Relaxed structures: GaVC2

Films of GaVC2 with (11-20) faces were cut to different thicknesses. Each has the bulk's composition, and bare surfaces. Indices refer to the conventional cell of the ordered crystal (P63mc). The in-plane lattice was held at the bulk's, and all atoms relaxed.

The (11-20) surface of GaVC2 (P63mc), 4.9 Å film, relaxed in PBEsol (GPAW):
24
Lattice="10.0855 0 0 0 5.7455 0 0 0 16.2948" pbc="T T F"
C 9.927 2.817 6.415
C 4.884 2.929 6.415
V 8.123 2.795 6.516
V 3.08 2.951 6.516
C 7.743 0.981 6.561
C 2.7 4.765 6.561
Ga 5.73 1.167 6.705
Ga 0.688 4.578 6.705
V 3.112 0.035 8.147
C 10.029 0.001 8.147
Ga 0.543 1.909 8.147
C 2.664 1.947 8.147
Ga 5.586 3.837 8.147
C 7.707 3.799 8.147
C 4.986 5.745 8.147
V 8.155 5.71 8.147
Ga 5.73 1.167 9.589
Ga 0.688 4.578 9.589
C 7.743 0.981 9.734
C 2.7 4.765 9.734
V 8.123 2.795 9.779
V 3.08 2.951 9.779
C 9.927 2.817 9.88
C 4.884 2.929 9.88

The (11-20) surface of GaVC2 (P63mc), 8.2 Å film, relaxed in PBEsol (GPAW):
40
Lattice="10.0855 0 0 0 5.7455 0 0 0 19.5895" pbc="T T F"
C 9.915 2.823 6.375
C 4.872 2.923 6.375
V 8.114 2.827 6.491
V 3.071 2.918 6.491
C 7.737 1.027 6.613
C 2.694 4.719 6.613
Ga 5.722 1.186 6.759
Ga 0.68 4.559 6.759
V 3.122 0.023 8.146
C 10.021 0.015 8.125
Ga 0.555 1.918 8.088
C 2.682 1.934 8.138
Ga 5.598 3.828 8.088
C 7.725 3.812 8.138
C 4.978 5.73 8.125
V 8.165 5.723 8.146
C 7.73 0.939 9.795
Ga 5.613 0.958 9.795
V 3.132 2.891 9.795
C 4.98 2.884 9.795
V 8.174 2.854 9.795
C 10.023 2.861 9.795
Ga 0.57 4.788 9.795
C 2.688 4.807 9.795
V 3.122 0.023 11.444
V 8.165 5.723 11.444
C 10.021 0.015 11.465
Ga 0.555 1.918 11.501
C 2.682 1.934 11.451
Ga 5.598 3.828 11.501
C 7.725 3.812 11.451
C 4.978 5.73 11.465
Ga 5.722 1.186 12.831
Ga 0.68 4.559 12.831
C 7.737 1.027 12.976
C 2.694 4.719 12.976
V 8.114 2.827 13.098
V 3.071 2.918 13.098
C 9.915 2.823 13.214
C 4.872 2.923 13.214
